Computed properties of Ru10SiGe (C2/m)

Ru10SiGe was derived from Ni5Ge (Cmmm) by replacing Ni by Ru, then replacing 50% of the Ge by Si in an ordered pattern.

r2SCAN: meta-GGA DFT (VASP), gave the structure
PET-MAD-S 1.6: machine-learned potential, relaxed for itself

Computing times, on virtual CPUs of a shared Intel Xeon server
Method | k-points | One run
r2SCAN (VASP) | 6×6×5 | not given
r2SCAN (GPAW) | 6×6×5 | 7.1 min on 8 CPUs
mBEEF (VASP) | 6×6×5 | not given
LAK (VASP) | 6×6×5 | not given
PET-MAD-S 1.6 | n/a | under 1 s on 1 CPU
One run is the wall time to compute the 12-atom cell from scratch, at fixed geometry with those k-points, plus any analysis of its bands, orbitals and charges, which differs between methods.

The density of states is a broadened average over interpolated bands, and can be 20% or more from the value at the Fermi level itself.

Property | Method and value
Formation energy (eV/atom) | r2SCAN gives 0.047, PET-MAD-S 1.6 gives 0.053
Volume per atom (Å³) | r2SCAN gives 13.65, PET-MAD-S 1.6 gives 13.59
Bulk modulus (GPa) | PET-MAD-S 1.6 gives 249
Density of states within 0.4 eV of E_F (states/eV per atom) | r2SCAN gives 1.02

It has no band gap in r2SCAN, and the states at the Fermi level are mainly Ru d.

At 0 K, PET-MAD-S 1.6 finds it unstable, with imaginary vibration at the zone centre (down to 30i cm⁻¹). In r2SCAN it is unstable against its elements.

The crystal is monoclinic, C2/m (No. 12), with a = 7.529 Å, b = 7.536 Å, c = 6.062 Å, β = 107.8°. Its sites are Ru 4e (1/4, 1/4, 0), 8j (0.085, 0.248, 0.337), 4i (0.160, 0, 0.651), 4i (0.338, 0, 0.351); Si 2a (0, 0, 0); Ge 2b (0, 1/2, 0).